Relaxed structures: Si3N4

In Si3N4, a fraction x of the Si atoms was replaced by Ge. Every composition used one cell of 14 atoms with 6 of these sites, and the atoms and the lattice relaxed.

Si3N4 (I-43d), relaxed in LDA (CP2K):
{"group": "I-43d", "cell": {"a": 6.411}, "sites": [["N", "16c", 0.031, 0.469, 0.531], ["Si", "12a", 0, 0.25, 0.375]]}

Si3Ge3N8 (C2), relaxed in LDA (CP2K):
{"group": "C2", "cell": {"a": 9.282, "b": 6.574, "c": 6.52, "beta": 134.52}, "sites": [["Ge", "2b", 0, 0.6332, 0.5], ["Ge", "4c", 0.1211, 0.248, 0.3714], ["N", "4c", 0.036, 0.4729, 0.7588], ["N", "4c", 0.0363, 0.02, 0.8201], ["N", "4c", 0.2164, 0.7171, 0.2396], ["N", "4c", 0.2238, 0.7902, 0.6994], ["Si", "2a", 0, 0.8677, 0], ["Si", "4c", 0.249, 0.5016, 0.1201]]}

SiGe5N8 (I-4), relaxed in LDA (CP2K):
{"group": "I-4", "cell": {"a": 6.693, "c": 6.642}, "sites": [["Ge", "2c", 0, 0.5, 0.25], ["Ge", "8g", 0.1291, 0.2495, 0.6271], ["N", "8g", 0.0262, 0.7209, 0.4052], ["N", "8g", 0.0264, 0.7865, 0.852], ["Si", "2a", 0, 0, 0]]}

Ge3N4 (I-43d), relaxed in LDA (CP2K):
{"group": "I-43d", "cell": {"a": 6.729}, "sites": [["Ge", "12a", 0, 0.25, 0.375], ["N", "16c", 0.0274, 0.4726, 0.5274]]}
